Computed properties of B5PAs2Sb2 (I-4m2)

This crystal was modelled from Ga5PAs2Sb2 (I-4m2; itself made from GaSb by substitution) by replacing Ga by B.

How was it computed?
The geometry is from r2SCAN (VASP, 520 eV cutoff) under symmetry constraints. Single-point runs followed with the hybrid HSE06 (VASP). Values from PBEsol (VASP) follow a separate relaxation.

Computing times, on virtual CPUs of a shared Intel Xeon server
Method | k-points | One run
r2SCAN (VASP) | 7×7×7 | 2.8 min on 1 CPU
PBEsol (VASP) | 7×7×7 | 88 s on 1 CPU
M11-L (VASP) | 7×7×7 | 19 min on 1 CPU
rSCAN (VASP) | 7×7×7 | 3.3 min on 1 CPU
HSE06 (VASP) | 5×5×5 | 5.6 min on 16 CPUs
One run is the wall time to compute the 10-atom cell from scratch, at fixed geometry with those k-points, plus any analysis of its bands, orbitals and charges, which differs between methods. Semilocal runs correct the energies, forces and stresses of HSE06 (VASP) for a coarse k-mesh, and a single run's time leaves them out.

Spin-orbit coupling is left out of the properties listed below, though the crystal holds Sb. The formation energy's elemental references include orthorhombic P. The HSE06 k-mesh is coarse, which can put its gap about 0.05 eV off.

Where are the atoms?
The crystal is tetragonal (I-4m2). Its primitive cell in fractional coordinates:
a, b, c = 3.475, 3.475, 12.619 Å; α, β, γ = 97.91°, 82.09°, 90°
P 0.25 0.25 0.5
B 0.7929 0.2071 0.4141
B 0.2071 0.7929 0.5859
B 0.5948 0.4052 0.8105
B 0 0 0
B 0.4052 0.5948 0.1895
As 0.0478 0.4522 0.9045
As 0.4522 0.0478 0.0955
Sb 0.6506 0.8494 0.6987
Sb 0.8494 0.6506 0.3013

What is known of its stability?
At 0 K, PBEsol finds no imaginary vibration at the zone centre. In r2SCAN it is unstable against its elements.

What does the calculation predict?
Method | Band gap (eV) | Formation energy (eV/atom) | Volume per atom (Å³) | Bulk modulus (GPa)
r2SCAN | 0.69 | 0.084 | 14.94 | 128
HSE06 | 1.19 | n/a | n/a | n/a
PBEsol | 0.47 | 0.137 | 14.80 | 129

In r2SCAN the gap is direct; the valence edge is mainly B p and Sb p; the conduction edge is mainly P p and B s.